Relaxed structures: ZrNi5

In ZrNi5, one Ni atom in 20 (16-fold site) was replaced by Co or Cu. All runs used one cell of 24 atoms, in which the atoms and the lattice relaxed.

ZrNi5 (F-43m), relaxed in LDA:
{"group": "F-43m", "cell": {"a": 6.54}, "sites": [["Ni", "4d", 0.25, 0.25, 0.75], ["Ni", "16e", 0.1239, 0.1239, 0.3761], ["Zr", "4a", 0, 0, 0]]}

Co substituting for Ni (16-fold site) in ZrNi5 (F-43m), 1 in 20, spin-polarized, relaxed in LDA:
{"group": "P-43m", "cell": {"a": 6.542}, "sites": [["Co", "1b", 0.5, 0.5, 0.5], ["Ni", "3d", 0, 0, 0.5], ["Ni", "4e", 0.1263, 0.1263, 0.1263], ["Ni", "12i", 0.1268, 0.3744, 0.3744], ["Zr", "4e", 0.2487, 0.2487, 0.7513]]}

Cu substituting for Ni (16-fold site) in ZrNi5 (F-43m), 1 in 20, relaxed in LDA:
{"group": "P-43m", "cell": {"a": 6.547}, "sites": [["Cu", "1b", 0.5, 0.5, 0.5], ["Ni", "3d", 0, 0, 0.5], ["Ni", "4e", 0.1262, 0.1262, 0.1262], ["Ni", "12i", 0.1258, 0.374, 0.374], ["Zr", "4e", 0.2477, 0.2477, 0.7523]]}
